Tetragonal Mg2GeZnS4 from first principles

Mg2GeZnS4 was derived from Mg2CdZnO4 (P4mm; itself made from Mg3ZnO4 by substitution) by replacing Cd by Hg, then replacing O by S, then replacing Hg by Ge.

How was it computed?
VASP relaxed the cell in PBEsol, with PBE PAW potentials (Mg, S, Zn, Ge_d), a 500 eV cutoff, Gaussian smearing of 0.1 eV. A copy was also relaxed with the machine-learned potential PET-OMAD-S and r2SCAN (our DFT code).

Computing times, on virtual CPUs of a shared Intel Xeon (Granite Rapids) server
Method | k-points | One run
PBEsol (VASP) | 11×11×4 | not given
r2SCAN (our DFT code) | 11×11×4 | 56 s on 1 CPU
PET-OMAD-S | n/a | under 1 s on 1 CPU
One run is the wall time to compute the 8-atom cell from scratch, at fixed geometry with those k-points, plus any analysis of its bands, orbitals and charges, which differs between methods.

A machine-learned potential finds that this structure, once disturbed, distorts and gains at least 7 meV per atom. The density of states is a broadened average over interpolated bands, and can be 20% or more from the value at the Fermi level itself. The formation energy's elemental references include the S8 molecule.

What does the calculation predict?
Property | Method and value
Formation energy (eV/atom) | PBEsol gives −0.926, PET-OMAD-S gives −0.939, r2SCAN gives −1.031
Volume per atom (Å³) | PBEsol gives 17.44, PET-OMAD-S gives 17.42, r2SCAN gives 17.84
Bulk modulus (GPa) | PET-OMAD-S gives 74
Density of states at E_F (states/eV per atom) | PBEsol gives 0.05, r2SCAN gives 0.03

It has no band gap in PBEsol, and the states at the Fermi level are mainly S p and Zn s.

What is known of its stability?
At 0 K, PET-OMAD-S finds no imaginary vibration in a supercell of 32 atoms.

Where are the atoms?
The crystal is tetragonal, P4mm (No. 99), with a = 3.663 Å, c = 10.396 Å. Its sites are S 1a (0, 0, 0.2437), 1b (1/2, 1/2, 0.0018), 1a (0, 0, 0.7538), 1b (1/2, 1/2, 0.4949); Mg 1a (0, 0, 0.4978), 1b (1/2, 1/2, 0.2483); Zn 1a (0, 0, 0.0031); Ge 1b (1/2, 1/2, 0.7566).